Crystal record: HfTiAl6 (P4/mmm)

HfTiAl6 was built from ScTiAl6 (P4/mmm) by replacing Sc by Hf.

How was it computed?
r2SCAN: meta-GGA DFT (our DFT code), gave the structure
PBEsol: plane-wave DFT (our DFT code), relaxed for itself

Computing times, on virtual CPUs of a shared AMD EPYC server
Method | k-points | One run
r2SCAN (our DFT code) | 9×9×4 | 32 s on 1 CPU
PBEsol (our DFT code) | 9×9×4 | 19 s on 1 CPU
SCAN (GPAW) | 9×9×4 | not given
HSE06 (our DFT code) | 7×7×3 | 43 s on 2 CPUs
One run is the wall time to compute the 8-atom cell from scratch, at fixed geometry with those k-points, plus any analysis of its bands, orbitals and charges, which differs between methods.

The resistivity is only the part that phonons cause in a perfect, ordered crystal, by the Boltzmann equation with harmonic phonons and no thermal expansion. In tests, half of 74 compounds measured 1.1 to 2 times r2SCAN's value, or 1.2 to 2.1 times PBEsol's, in part from their defects. A quarter measured more, carbides often several times as much, and a few about a third less than was computed. Spin-orbit coupling is left out, and can matter with Hf: in tests with Ta, W, Re, Ir and Pt, leaving it out put the resistivity 4 to 36% low. The mean over directions is the inverse of the mean conductivity, and is near a polycrystal's value.

Where are the atoms?
The crystal is tetragonal (P4/mmm). Its primitive cell in extended XYZ format, in Å:
8
Lattice="4.0076 0 0 0 4.0076 0 0 0 8.0244" pbc="T T T"
Al 2.004 2.004 0
Al 2.004 2.004 4.012
Al 0 2.004 2.059
Al 0 2.004 5.965
Al 2.004 0 2.059
Al 2.004 0 5.965
Hf 0 0 0
Ti 0 0 4.012

What does the calculation predict?
Property | Method and value
Formation energy (eV/atom) | r2SCAN gives −0.412, PBEsol gives −0.382
Volume per atom (Å³) | r2SCAN gives 16.11, PBEsol gives 16.02
Resistivity from phonons at 300 K (mean over directions), in μΩ cm | r2SCAN gives 10.3, PBEsol gives 10.1
Bulk modulus (GPa) | PBEsol gives 111

It has no band gap in r2SCAN. It has none in HSE06 either.

What is known of its stability?
At 0 K, r2SCAN finds no imaginary vibration in a supercell of 144 atoms.